Relaxed structures: Al2GeSiO7

Biaxial strain was applied to Al2GeSiO7 in the (001) plane. Positive strain is tensile. Indices refer to the conventional cell of the ordered crystal (Cm). The atoms and the rest of the lattice relaxed, so that the only stress is the imposed one.

Al2GeSiO7 (Cm), -0.75% biaxial strain in the (001) plane, relaxed in PBEsol (VASP):
{"group": "Cm", "cell": {"a": 6.304, "b": 7.779, "c": 4.946, "beta": 109.29}, "sites": [["Al", "4b", 0.0403, 0.3089, 0.9631], ["Ge", "2a", 0.2424, 0.5, 0.5829], ["O", "2a", 0.0233, 0, 0.5944], ["O", "2a", 0.0872, 0.5, 0.2056], ["O", "2a", 0.4432, 0, 0.6866], ["O", "4b", 0.1908, 0.1721, 0.2378], ["O", "4b", 0.2731, 0.3107, 0.8074], ["Si", "2a", 0.1955, 0, 0.4139]]}

Al2GeSiO7 (Cm), -1.5% biaxial strain in the (001) plane, relaxed in PBEsol (VASP):
{"group": "Cm", "cell": {"a": 6.256, "b": 7.72, "c": 4.967, "beta": 109.02}, "sites": [["Al", "4b", 0.4595, 0.1916, 0.0362], ["Ge", "2a", 0.2605, 0, 0.4192], ["O", "2a", 0.0562, 0.5, 0.3142], ["O", "2a", 0.4138, 0, 0.7956], ["O", "2a", 0.4774, 0.5, 0.4059], ["O", "4b", 0.2269, 0.1898, 0.1927], ["O", "4b", 0.3076, 0.327, 0.7608], ["Si", "2a", 0.3041, 0.5, 0.5857]]}

Al2GeSiO7 (Cm), -2.25% biaxial strain in the (001) plane, relaxed in PBEsol (VASP):
{"group": "Cm", "cell": {"a": 6.209, "b": 7.662, "c": 4.988, "beta": 108.73}, "sites": [["Al", "4b", 0.0406, 0.308, 0.9646], ["Ge", "2a", 0.2368, 0.5, 0.5788], ["O", "2a", 0.022, 0, 0.5937], ["O", "2a", 0.0853, 0.5, 0.2035], ["O", "2a", 0.4441, 0, 0.685], ["O", "4b", 0.194, 0.1739, 0.2405], ["O", "4b", 0.2732, 0.3097, 0.8072], ["Si", "2a", 0.1964, 0, 0.4147]]}

Al2GeSiO7 (Cm), -2.25% biaxial strain in the (001) plane, other dimensions held, relaxed in PBEsol (VASP):
{"group": "Cm", "cell": {"a": 6.209, "b": 7.662, "c": 4.913, "beta": 109.15}, "sites": [["Al", "4b", 0.4609, 0.1915, 0.0375], ["Ge", "2a", 0.2613, 0, 0.4196], ["O", "2a", 0.0554, 0.5, 0.3137], ["O", "2a", 0.4154, 0, 0.7963], ["O", "2a", 0.476, 0.5, 0.4022], ["O", "4b", 0.2279, 0.1908, 0.194], ["O", "4b", 0.3051, 0.3258, 0.7597], ["Si", "2a", 0.3041, 0.5, 0.5857]]}
